Relaxed structures: Ca2GaAl

One point defect at a time was put into Ca2GaAl: Al vacancy; Ga-on-Al antisite; H interstitial. The perfect cell has 32 atoms. Its lattice was held, and the atoms relaxed.

Ca2GaAl (Cmcm), relaxed in r2SCAN+D4:
{"group": "Cmcm", "cell": {"a": 9.226, "b": 7.648, "c": 5.517}, "sites": [["Al", "4a", 0, 0, 0], ["Ca", "8g", 0.1801, 0.3505, 0.75], ["Ga", "4c", 0, 0.3011, 0.25]]}

A neutral Al vacancy in Ca2GaAl (Cmcm), 32-atom cell, relaxed in r2SCAN:
{"group": "C2/m", "cell": {"a": 11.078, "b": 18.521, "c": 9.457, "beta": 125.85}, "sites": [["Al", "2b", 0, 0.5, 0], ["Al", "4f", 0.25, 0.25, 0.5], ["Al", "4h", 0, 0.2491, 0.5], ["Al", "4i", 0.249, 0.5, 0.0088], ["Ca", "8j", 0.0515, 0.1605, 0.848], ["Ca", "8j", 0.0516, 0.3411, 0.8521], ["Ca", "8j", 0.1985, 0.41, 0.6477], ["Ca", "8j", 0.2002, 0.0902, 0.6465], ["Ga", "4i", 0.0192, 0, 0.2942], ["Ga", "4i", 0.0197, 0.5, 0.2997], ["Ga", "8j", 0.2229, 0.2482, 0.1984]]}

A neutral Al vacancy in Ca2GaAl (Cmcm), 32-atom cell, relaxed in PBEsol:
{"group": "C2/m", "cell": {"a": 11.024, "b": 18.353, "c": 9.379, "beta": 125.99}, "sites": [["Al", "2b", 0, 0.5, 0], ["Al", "4f", 0.25, 0.25, 0.5], ["Al", "4h", 0, 0.2496, 0.5], ["Al", "4i", 0.2499, 0, 0.9933], ["Ca", "8j", 0.0511, 0.341, 0.8513], ["Ca", "8j", 0.0512, 0.1603, 0.848], ["Ca", "8j", 0.1989, 0.4096, 0.6487], ["Ca", "8j", 0.2006, 0.0903, 0.6474], ["Ga", "4i", 0.0213, 0, 0.2977], ["Ga", "4i", 0.0218, 0.5, 0.3031], ["Ga", "8j", 0.221, 0.2488, 0.195]]}

A neutral Al vacancy in Ca2GaAl (Cmcm), 32-atom cell, relaxed in r2SCAN+D4:
{"group": "C2/m", "cell": {"a": 11.034, "b": 18.452, "c": 9.43, "beta": 125.8}, "sites": [["Al", "2b", 0, 0.5, 0], ["Al", "4f", 0.25, 0.25, 0.5], ["Al", "4h", 0, 0.2489, 0.5], ["Al", "4i", 0.2493, 0.5, 0.0086], ["Ca", "8j", 0.0516, 0.341, 0.8522], ["Ca", "8j", 0.0516, 0.1605, 0.8483], ["Ca", "8j", 0.1986, 0.41, 0.6479], ["Ca", "8j", 0.2002, 0.09, 0.6465], ["Ga", "4i", 0.0193, 0, 0.2943], ["Ga", "4i", 0.0198, 0.5, 0.3001], ["Ga", "8j", 0.2229, 0.2483, 0.1982]]}

A neutral Ga-on-Al antisite in Ca2GaAl (Cmcm), 32-atom cell, relaxed in r2SCAN:
{"group": "C2/m", "cell": {"a": 11.078, "b": 18.521, "c": 9.457, "beta": 125.85}, "sites": [["Al", "2b", 0, 0.5, 0], ["Al", "4f", 0.25, 0.25, 0.5], ["Al", "4h", 0, 0.2505, 0.5], ["Al", "4i", 0.2481, 0, 0.999], ["Ca", "8j", 0.0501, 0.1593, 0.8508], ["Ca", "8j", 0.0504, 0.3399, 0.8505], ["Ca", "8j", 0.2002, 0.0902, 0.65], ["Ca", "8j", 0.2007, 0.4101, 0.6505], ["Ga", "2a", 0, 0, 0], ["Ga", "4i", 0.0237, 0.5, 0.2996], ["Ga", "4i", 0.0252, 0, 0.3034], ["Ga", "8j", 0.2247, 0.2498, 0.1993]]}

A neutral Ga-on-Al antisite in Ca2GaAl (Cmcm), 32-atom cell, relaxed in PBEsol:
{"group": "C2/m", "cell": {"a": 11.024, "b": 18.353, "c": 9.379, "beta": 125.99}, "sites": [["Al", "2b", 0, 0.5, 0], ["Al", "4f", 0.25, 0.25, 0.5], ["Al", "4h", 0, 0.2504, 0.5], ["Al", "4i", 0.2482, 0, 0.9993], ["Ca", "8j", 0.0498, 0.1593, 0.8501], ["Ca", "8j", 0.05, 0.3401, 0.8497], ["Ca", "8j", 0.2006, 0.0903, 0.6508], ["Ca", "8j", 0.201, 0.41, 0.6512], ["Ga", "2a", 0, 0, 0], ["Ga", "4i", 0.0257, 0.5, 0.3036], ["Ga", "4i", 0.0269, 0, 0.3063], ["Ga", "8j", 0.2229, 0.2498, 0.1958]]}

A neutral Ga-on-Al antisite in Ca2GaAl (Cmcm), 32-atom cell, relaxed in r2SCAN+D4:
{"group": "C2/m", "cell": {"a": 11.034, "b": 18.452, "c": 9.43, "beta": 125.8}, "sites": [["Al", "2b", 0, 0.5, 0], ["Al", "4f", 0.25, 0.25, 0.5], ["Al", "4h", 0, 0.2506, 0.5], ["Al", "4i", 0.2478, 0, 0.9991], ["Ca", "8j", 0.0501, 0.1593, 0.8509], ["Ca", "8j", 0.0504, 0.3398, 0.8505], ["Ca", "8j", 0.2002, 0.0902, 0.6499], ["Ca", "8j", 0.2007, 0.4102, 0.6505], ["Ga", "2a", 0, 0, 0], ["Ga", "4i", 0.0238, 0.5, 0.2997], ["Ga", "4i", 0.0256, 0, 0.304], ["Ga", "8j", 0.2245, 0.2499, 0.1989]]}

A neutral H interstitial in Ca2GaAl (Cmcm), 32-atom cell, relaxed in r2SCAN:
33
Lattice="0 7.6647 -5.5391 0 7.6647 5.5391 9.2603 0 5.5391" pbc="T T T"
Ca 1.686 4.98 -1.4
Ga 4.637 6.132 -1.389
Ca 2.96 8.815 -1.408
Ga 0.059 2.321 -1.349
Al 0.084 7.634 -0.06
Al 9.228 7.684 0.003
Ca 1.651 2.718 1.388
Ga 0.008 5.414 1.387
Ca 2.973 6.533 1.36
Ca 6.309 6.514 1.374
Ga 4.604 9.2 1.381
Ca 1.654 10.361 1.364
Ca 7.586 10.363 1.373
Ga 0.01 13.014 1.388
Ca 2.951 14.191 1.366
Al 9.243 7.659 2.75
Al 4.613 3.837 2.765
Al 4.625 11.509 2.752
Ca 1.646 4.995 4.143
Ga 4.614 6.145 4.132
Ca 6.293 8.816 4.113
Ga 9.244 9.967 4.148
Ca 6.29 1.147 4.177
Ca 7.597 4.994 4.15
Ca 2.952 8.831 4.161
Ca 7.58 12.604 4.181
Al 4.643 3.844 5.529
Al 4.637 11.505 5.533
Ca 6.299 6.557 6.934
Ga 4.569 9.212 6.901
Ca 7.571 10.264 6.962
H 7.454 8.15 7.964
Al 9.126 7.693 8.316

A neutral H interstitial in Ca2GaAl (Cmcm), 32-atom cell, relaxed in PBEsol:
33
Lattice="0 7.5883 -5.512 0 7.5883 5.512 9.1763 0 5.512" pbc="T T T"
Ca 1.673 4.935 -1.394
Ga 4.594 6.102 -1.383
Ca 2.933 8.732 -1.399
Ga 0.047 2.327 -1.342
Al 0.064 7.56 -0.054
Al 9.149 7.608 0.004
Ca 1.643 2.685 1.38
Ga 0.003 5.324 1.375
Ca 6.249 6.443 1.369
Ca 2.934 6.462 1.357
Ga 4.57 9.081 1.376
Ca 1.646 10.25 1.36
Ca 7.517 10.255 1.371
Ga 0.005 12.859 1.381
Ca 2.923 14.041 1.362
Al 9.159 7.584 2.738
Al 4.581 11.392 2.743
Al 4.572 3.798 2.751
Ca 7.525 4.947 4.13
Ca 1.633 4.952 4.123
Ga 4.574 6.107 4.113
Ca 2.918 8.744 4.138
Ca 6.237 8.733 4.1
Ga 9.166 9.894 4.128
Ca 6.237 1.146 4.154
Ca 7.509 12.491 4.156
Al 4.589 3.804 5.504
Al 4.593 11.388 5.506
Ca 6.242 6.48 6.896
Ga 4.537 9.09 6.875
Ca 7.508 10.165 6.923
H 7.38 8.082 7.904
Al 9.076 7.613 8.273

A neutral H interstitial in Ca2GaAl (Cmcm), 32-atom cell, relaxed in r2SCAN+D4:
33
Lattice="0 7.6482 -5.5169 0 7.6482 5.5169 9.2261 0 5.5169" pbc="T T T"
Ca 1.678 4.968 -1.395
Ga 4.621 6.121 -1.383
Ca 2.951 8.797 -1.403
Ga 0.058 2.318 -1.344
Al 0.088 7.616 -0.061
Al 9.194 7.668 0.005
Ca 1.644 2.713 1.384
Ga 0.007 5.4 1.38
Ca 2.963 6.52 1.355
Ca 6.285 6.503 1.369
Ga 4.587 9.178 1.376
Ca 1.648 10.339 1.359
Ca 7.56 10.34 1.368
Ga 0.009 12.981 1.381
Ca 2.94 14.161 1.362
Al 9.21 7.642 2.739
Al 4.607 11.485 2.741
Al 4.594 3.829 2.755
Ca 1.639 4.984 4.128
Ca 7.57 4.982 4.132
Ga 4.597 6.136 4.117
Ca 2.941 8.81 4.145
Ca 6.268 8.796 4.096
Ga 9.208 9.948 4.134
Ca 6.265 1.146 4.16
Ca 7.553 12.578 4.165
Al 4.628 3.836 5.506
Al 4.618 11.48 5.512
Ca 6.273 6.541 6.904
Ga 4.553 9.19 6.874
Ca 7.546 10.242 6.933
H 7.423 8.133 7.926
Al 9.095 7.674 8.284
